Relaxed structures: AuCuSb

In AuCuSb, every Cu atom was replaced by Mn or Ag. Each began in the structure of AuCuSb, and the atoms and the lattice relaxed within its symmetry.

AuCuSb (P4/nmm), unstable to distortion according to a learned potential, relaxed in PBEsol (GPAW):
{"group": "P4/nmm", "origin": 2, "cell": {"a": 4.21, "c": 6.251}, "sites": [["Au", "2a", 0.25, 0.75, 0], ["Cu", "2c", 0.25, 0.25, 0.7297], ["Sb", "2c", 0.25, 0.25, 0.3183]]}

AuMnSb (P4/nmm), spin-polarized, relaxed in PBEsol (GPAW):
{"group": "P4/nmm", "origin": 2, "cell": {"a": 3.839, "c": 7.619}, "sites": [["Au", "2a", 0.25, 0.75, 0], ["Mn", "2c", 0.25, 0.25, 0.7309], ["Sb", "2c", 0.25, 0.25, 0.365]]}

AuAgSb (P4/nmm), held on the lattice of AuCuSb, relaxed in PBEsol (GPAW):
{"group": "P4/nmm", "origin": 2, "cell": {"a": 4.21, "c": 6.251}, "sites": [["Ag", "2c", 0.25, 0.25, 0.7125], ["Au", "2a", 0.25, 0.75, 0], ["Sb", "2c", 0.25, 0.25, 0.2988]]}
